Relaxed structures: TiSi

A uniaxial stress strained TiSi along [010]. Positive strain is tensile. The atoms and the rest of the lattice relaxed, so that the only stress is the imposed one.

TiSi (Pnma), relaxed in AM05 (Quantum ESPRESSO):
{"group": "Pnma", "cell": {"a": 6.44, "b": 3.621, "c": 4.961}, "sites": [["Si", "4c", 0.044, 0.25, 0.6463], ["Ti", "4c", 0.1761, 0.25, 0.1294]]}

TiSi (Pnma), -1.6% uniaxial strain along [010], relaxed in r2SCAN (VASP):
{"group": "Pnma", "cell": {"a": 6.557, "b": 3.575, "c": 5.003}, "sites": [["Si", "4c", 0.0443, 0.25, 0.645], ["Ti", "4c", 0.1757, 0.25, 0.1269]]}

TiSi (Pnma), -1.6% uniaxial strain along [010], relaxed in PBEsol (GPAW):
{"group": "Pnma", "cell": {"a": 6.512, "b": 3.566, "c": 4.978}, "sites": [["Si", "4c", 0.0445, 0.25, 0.647], ["Ti", "4c", 0.176, 0.25, 0.1278]]}

TiSi (Pnma), -0.8% uniaxial strain along [010], relaxed in r2SCAN (VASP):
{"group": "Pnma", "cell": {"a": 6.534, "b": 3.604, "c": 4.997}, "sites": [["Si", "4c", 0.0441, 0.25, 0.6448], ["Ti", "4c", 0.1759, 0.25, 0.1277]]}

TiSi (Pnma), -0.8% uniaxial strain along [010], relaxed in PBEsol (GPAW):
{"group": "Pnma", "cell": {"a": 6.487, "b": 3.595, "c": 4.973}, "sites": [["Si", "4c", 0.0443, 0.25, 0.6468], ["Ti", "4c", 0.1761, 0.25, 0.1285]]}

TiSi (Pnma), +0.8% uniaxial strain along [010], relaxed in r2SCAN (VASP):
{"group": "Pnma", "cell": {"a": 6.488, "b": 3.663, "c": 4.986}, "sites": [["Si", "4c", 0.0437, 0.25, 0.6445], ["Ti", "4c", 0.1761, 0.25, 0.1291]]}

TiSi (Pnma), +0.8% uniaxial strain along [010], relaxed in PBEsol (GPAW):
{"group": "Pnma", "cell": {"a": 6.439, "b": 3.653, "c": 4.963}, "sites": [["Si", "4c", 0.044, 0.25, 0.6465], ["Ti", "4c", 0.1762, 0.25, 0.1299]]}

TiSi (Pnma), +1.6% uniaxial strain along [010], relaxed in r2SCAN (VASP):
{"group": "Pnma", "cell": {"a": 6.467, "b": 3.692, "c": 4.981}, "sites": [["Si", "4c", 0.0435, 0.25, 0.6443], ["Ti", "4c", 0.1762, 0.25, 0.1297]]}

TiSi (Pnma), +1.6% uniaxial strain along [010], relaxed in PBEsol (GPAW):
{"group": "Pnma", "cell": {"a": 6.416, "b": 3.682, "c": 4.958}, "sites": [["Si", "4c", 0.0438, 0.25, 0.6463], ["Ti", "4c", 0.1762, 0.25, 0.1306]]}

TiSi (Pnma), +1.6% uniaxial strain along [010], relaxed in AM05 (Quantum ESPRESSO):
{"group": "Pnma", "cell": {"a": 6.393, "b": 3.679, "c": 4.953}, "sites": [["Si", "4c", 0.0437, 0.25, 0.646], ["Ti", "4c", 0.1761, 0.25, 0.1308]]}

TiSi (Pnma), +1.6% uniaxial strain along [010], other dimensions held, relaxed in r2SCAN (VASP):
{"group": "Pnma", "cell": {"a": 6.511, "b": 3.692, "c": 4.991}, "sites": [["Si", "4c", 0.0434, 0.25, 0.6445], ["Ti", "4c", 0.1766, 0.25, 0.1296]]}

TiSi (Pnma), +1.6% uniaxial strain along [010], other dimensions held, relaxed in PBEsol (GPAW):
{"group": "Pnma", "cell": {"a": 6.463, "b": 3.682, "c": 4.967}, "sites": [["Si", "4c", 0.0437, 0.25, 0.6465], ["Ti", "4c", 0.1767, 0.25, 0.1305]]}
